PrMn3C2 (P6/mmm)

PrMn3C2 was built from LaRu3C2 (P6/mmm; itself made from YRu3Si2 by substitution) by replacing La by Pr, then replacing Ru by Mn.

Method
PBE: plane-wave DFT (VASP), gave the structure
PET-OMat-S: machine-learned potential, relaxed for itself
LDA: all-electron DFT (FLEUR), at the PBE geometry

Computing times, on virtual CPUs of a shared server
Method | k-points | One run
PBE (VASP) | 7×7×12 | not given
LDA (FLEUR) | 7×7×12 | 24 min on 2 CPUs
LAK (VASP) | 7×7×12 | not given
PET-OMat-S | n/a | under 1 s on 1 CPU
One run is the wall time to compute the 6-atom cell from scratch, at fixed geometry with those k-points, plus any analysis of its bands, orbitals and charges, which differs between methods.

The density of states is a broadened average over interpolated bands, and can be 20% or more from the value at the Fermi level itself. The formation energy's elemental references include diamond-cubic C and antiferromagnetic fcc Mn. PBE: Without U the 4f levels lie too near the Fermi level. LDA: The open 4f shell is treated as ordinary bands, which puts it at or too near the Fermi level, so gaps aren't realistic. Bulk PrMn3C2 was computed with parallel spins. At its relaxed geometry under PBE, one antiparallel start ends about 75 meV per magnetic atom higher, and no other order was tried.

Structure
{"space_group": "P6/mmm (No. 191)", "abc_angstrom": [5.209, 5.209, 2.75], "angles": [90, 90, 120], "sites": [["C", "2c", 0.3333, 0.6667, 0], ["Mn", "3g", 0, 0.5, 0.5], ["Pr", "1a", 0, 0, 0]]}

Stability
At 0 K, PET-OMat-S finds no imaginary vibration in a supercell of 48 atoms.

Properties
Formation energy (eV/atom): PET-OMat-S gives −0.031
Volume per atom (Å³): PET-OMat-S gives 11.31
Bulk modulus (GPa): PET-OMat-S gives 197
Density of states at E_F (states/eV per atom): LDA gives 1.51